Hexagonal CeLiGe from first principles

CeLiGe was modelled from CeAgGe (P63mc) by replacing Ag by Li.

The geometry is from PBEsol (420 eV cutoff) under symmetry constraints. Values from the hybrid HSE06 and the machine-learned potential PET-OMat-S follow a separate relaxation.

Computing times, on virtual CPUs of a shared AMD EPYC server
Method | k-points | One run
PBEsol | 10×10×5 | 56 s on 1 CPU
HSE06 | 10×10×5 | 6.7 min on 16 CPUs
HISS | 10×10×5 | 8.1 min on 16 CPUs
PET-OMat-S | n/a | under 1 s on 1 CPU
One run is the wall time to compute the 6-atom cell from scratch, at fixed geometry with those k-points, plus any analysis of its bands, orbitals and charges, which differs between methods.

A machine-learned potential finds that this structure, once disturbed, distorts and gains at least 11 meV per atom. HSE06 tends to make a metal's bands too wide and its moments too large, so a GGA is often nearer to measurement. Bulk CeLiGe was computed with parallel spins. At its relaxed geometry under PBEsol, the lower of two antiparallel starts ends within 15 meV per magnetic atom, so the true order is left open. A review of the runs doubts the formation energy and volume per atom from HSE06 and HISS, as the run may have ended in a false, metastable or unconverged electronic or spin state.

Property | Method and value
Formation energy (eV/atom) | PBEsol gives −0.516, PET-OMat-S gives −0.561
Spin moment per atom (μB) | PBEsol gives 0.22, HSE06 gives 0.34
Volume per atom (Å³) | PBEsol gives 20.35, PET-OMat-S gives 21.84
Bulk modulus (GPa) | PET-OMat-S gives 46

It has no band gap in PBEsol, and the states at the Fermi level are mainly Ce f. It has none in HSE06 or HISS either. r2SCAN in a DFT program has no result, as its electronic state failed the program's own checks.

At 0 K, PBEsol finds no imaginary vibration at the zone centre, though PET-OMat-S finds it unstable, with imaginary vibration in a supercell of 48 atoms (down to 64i cm⁻¹).

The crystal is hexagonal (P63/mmc). Its primitive cell in extended XYZ format, in Å:
6
Lattice="4.4946 0 0 -2.2473 3.8924 0 0 0 6.9776" pbc="T T T"
Ge 0 2.595 5.326
Ge 2.247 1.297 1.838
Li 0 2.595 1.838
Li 2.247 1.297 5.326
Ce 0 0 0.093
Ce 0 0 3.582